HfTiWAl2Ga (Cm)

This crystal was modelled from Hf2WAl3 (R-3m) by replacing 33.3% of the Al by Ga in an ordered pattern, then making a 1 + 1 superlattice of Hf and Ti (100) planes (on the ordered crystal's own axes).

We optimised the atoms and lattice with plane-wave r2SCAN in our DFT code, keeping the symmetry. For comparison we relaxed it with the hybrid HSE06 (our DFT code), PBEsol (our DFT code) and the machine-learned potential PET-OMat-S.

Computing times, on virtual CPUs of a shared AMD EPYC server
Method | k-points | One run
r2SCAN (our DFT code) | 9×9×9 | 3 min on 1 CPU
r2SCAN (VASP) | 9×9×9 | not given
PBEsol (our DFT code) | 9×9×9 | 1.7 min on 1 CPU
rSCAN (VASP) | 9×9×9 | not given
rMS-RPBEl (VASP) | 9×9×9 | not given
HSE06 (our DFT code) | 9×9×9 | 2.1 min on 8 CPUs
PET-OMat-S | n/a | under 1 s on 1 CPU
PBEsol+DMFT (w2dynamics) | 8×8×8 | not given
One run is the wall time to compute the 6-atom cell from scratch, at fixed geometry with those k-points, plus any analysis of its bands, orbitals and charges, which differs between methods. DMFT's k-points and times are for primitive cells, which can have fewer atoms, and one run covers its bands and all the iterations of its loop.

HSE06 tends to make a metal's bands too wide and its moments too large, so a GGA is often nearer to measurement. The density of states is a broadened average over interpolated bands, and can be 20% or more from the value at the Fermi level itself.

Monoclinic, Cm (No. 8), with a = 8.924 Å, b = 5.191 Å, c = 5.237 Å, β = 124.6°
Ga 2a (0.000, 0, 0.501)
Al 4b (0.250, 0.250, 0.501)
Ti 2a (0.370, 0, 0.109)
Hf 2a (0.629, 0, 0.888)
W 2a (0.000, 0, 0.001)

Formation energy (eV/atom): r2SCAN gives −0.347, HSE06 gives −0.342, PBEsol gives −0.303, PET-OMat-S gives −0.293
Volume per atom (Å³): r2SCAN gives 16.64, HSE06 gives 16.68, PBEsol gives 16.43, PET-OMat-S gives 16.90
Bulk modulus (GPa): PBEsol gives 151, PET-OMat-S gives 141
Density of states within 0.4 eV of E_F (states/eV per atom): r2SCAN gives 0.59, HSE06 gives 0.45, PBEsol gives 0.66
Shear modulus (GPa): PBEsol gives 93, PET-OMat-S gives 80
Debye temperature from elasticity (K): PBEsol gives 419, PET-OMat-S gives 390

It has no band gap in r2SCAN, and the states at the Fermi level are mainly Ti d, Hf d and W d. It has none in HSE06 either. Dynamical mean-field theory (PBEsol+DMFT in w2dynamics; U = 3.7 eV and J = 0.57 eV on Ti d) describes the paramagnet at 600 K. Such results depend on U and J. The paramagnet is a Fermi liquid. It has a mass enhancement of 1.1 and no large unscreened d moment.

At 0 K, PBEsol finds no imaginary vibration at the zone centre.